Computed properties of Ba4Mg4SbAs5 (Cm)

This crystal was built from Ba2Mg2Sb3 (C2/m) by replacing 83.3% of the Sb by As in an ordered pattern.

How was it computed?
VASP relaxed the cell in HSE06, with PBE PAW potentials (Mg, As, Sb_GW, Ba_sv_GW), a 520 eV cutoff, Gaussian smearing of 0.02 eV, 25% exact exchange screened at 0.2 1/Å, and energies, forces and stresses corrected to twice the k-points along each axis by r2SCAN's change. A copy was also relaxed with r2SCAN (VASP).

Computing times, on virtual CPUs of a shared Intel Xeon server
Method | k-points | One run
HSE06 (VASP) | 3×3×3 | 10 min on 16 CPUs
r2SCAN (VASP) | 5×5×5 | 4.4 min on 8 CPUs
MS-B86bl (VASP) | 5×5×5 | 6.6 min on 4 CPUs
One run is the wall time to compute the 14-atom cell from scratch, at fixed geometry with those k-points, plus any analysis of its bands, orbitals and charges, which differs between methods. Semilocal runs correct the energies, forces and stresses of HSE06 (VASP) for a coarse k-mesh, and a single run's time leaves them out.

Spin-orbit coupling is left out of the properties listed below, though the crystal holds Sb. The HSE06 k-mesh is coarse, which can put its gap about 0.1 eV off.

Where are the atoms?
The crystal is monoclinic (Cm). Its primitive cell in extended XYZ format, in Å:
14
Lattice="0 -4.5691 0 5.1073 2.2845 7.0053 -7.7595 2.2845 7.0284" pbc="T T T"
Mg -1.605 0 12.835
Mg -1.062 0 1.2
Mg -5.047 0 7.519
Mg 2.489 0 6.524
As 3.481 -2.285 5.482
As -6.108 2.285 8.525
As -2.233 -2.285 2.1
As -0.425 2.285 11.949
As -2.248 0 8.034
Sb -0.487 0 6.033
Ba -3.077 -2.285 5.426
Ba 0.363 2.285 8.658
Ba 0.651 -2.285 3.695
Ba -3.258 2.285 10.256

What does the calculation predict?
Method | Band gap (eV) | Formation energy (eV/atom) | Volume per atom (Å³)
HSE06 | 0.66 | −1.118 | 29.46
r2SCAN | 0.37 | −1.167 | 29.63

In HSE06 the gap is indirect. PBEsol in the program GPAW disagrees on the band gap, giving 0.06 eV. Local-orbital LDA in the program SIESTA disagrees on the band gap, giving 0.08 eV.

What is known of its stability?
At 0 K, the machine-learned potential PET-OMat-S+D3(BJ) finds no imaginary vibration in a supercell of 56 atoms. Its HSE06 energy of mixing from Ba2Mg2Sb3 and Ba2Mg2As3 in the C2/m structure is −5 meV/atom.